Trigonal Sr2Mn17C3 from first principles

The starting structure is that of Gd2Fe17C3 (R-3m), with Fe replaced by Mn, and Gd replaced by Sr.

Method
VASP relaxed the atoms and the lattice in PBE, with PBE PAW potentials (C, Mn_pv, Sr_sv), a 520 eV cutoff, Gaussian smearing of 0.1 eV and 4×4×4 k-points along the computed cell's own vectors. The spins are collinear and spin–orbit coupling is left out, so no moment has an orbital part. An atom's moment is the part within a sphere round it, so the atoms' moments needn't add up to the cell's. In a test, such moments on V to Ni lay typically 0.2 to 0.4 μB from measured ordered moments. In a test, a search of spin orders like the one below ended with antiparallel spins for three in four known antiferromagnets, and with parallel ones for seven in eight ferromagnets.

Computing times, on virtual CPUs of a shared server
Method | k-points | Work | Runs | Total CPU time
PBE (VASP) | 4×4×4 | 1 cell of 22 atoms, relaxed | 5 | 20 h
A total includes any relaxation, mostly from another method's geometry, and further runs for band edges, spin states, other properties or references, whose cells and meshes can differ.

The PBE formation energy is against the pure elements, each relaxed by the same method, and has no fitted corrections. In a test on known compounds, such values lay typically 0.05 eV per atom from measured enthalpies, and over 0.18 in one case of ten.

Results
Net spin moment of the 22-atom cell: PBE gives 4.63 μB
Formation energy: PBE gives 0.111 eV/atom
Volume: PBE gives 12.49 Å³ per atom

In PBE the state given has antiparallel spins that don't cancel, and no gap or one of under 0.1 eV. Its spins started with sizes of 4 μB on Mn. The crystal was first relaxed from a start with parallel spins, and two other patterns of signs were then tried at that geometry. The first state is the one given. The nearest other had antiparallel spins that don't cancel, with a net moment of 3.56 μB for this cell, and lay 4 meV per atom of Mn above it. So small a difference leaves the true order open. The relaxation kept the symmetry of the atoms and their starting spins. Any distortions of under 0.02 Å were then averaged out.

As the formation energy is positive, the crystal is unstable against its elements in this method.

Structure
The crystal is trigonal (R-3m). Its 22-atom cell in extended XYZ format, in Å:
22
Lattice="4.3644 2.5198 4.1656 -4.3644 2.5198 4.1656 0 -5.0396 4.1656" pbc="T T T"
C 0 2.52 4.166
C 2.182 -1.26 4.166
C -2.182 -1.26 4.166
Mn 0 -2.52 2.083
Mn -2.182 1.26 2.083
Mn 2.182 1.26 2.083
Mn -1.917 2.52 4.166
Mn 3.141 0.401 4.166
Mn -1.223 -2.92 4.166
Mn 1.223 -2.92 4.166
Mn -3.141 0.401 4.166
Mn 1.917 2.52 4.166
Mn 0 -2.76 6.445
Mn -2.39 1.38 6.445
Mn 2.39 1.38 6.445
Mn 0 2.76 6.052
Mn 2.39 -1.38 6.052
Mn -2.39 -1.38 6.052
Mn 0 0 11.347
Mn 0 0 1.149
Sr 0 0 7.998
Sr 0 0 4.499

Spin moments in μB, in the same order of atoms:
PBE: −0.09 −0.09 −0.09 −1.68 −1.68 −1.68 0.19 0.19 0.19 0.19 0.19 0.19 2.03 2.03 2.03 2.03 2.03 2.03 −1.62 −1.62 −0.02 −0.02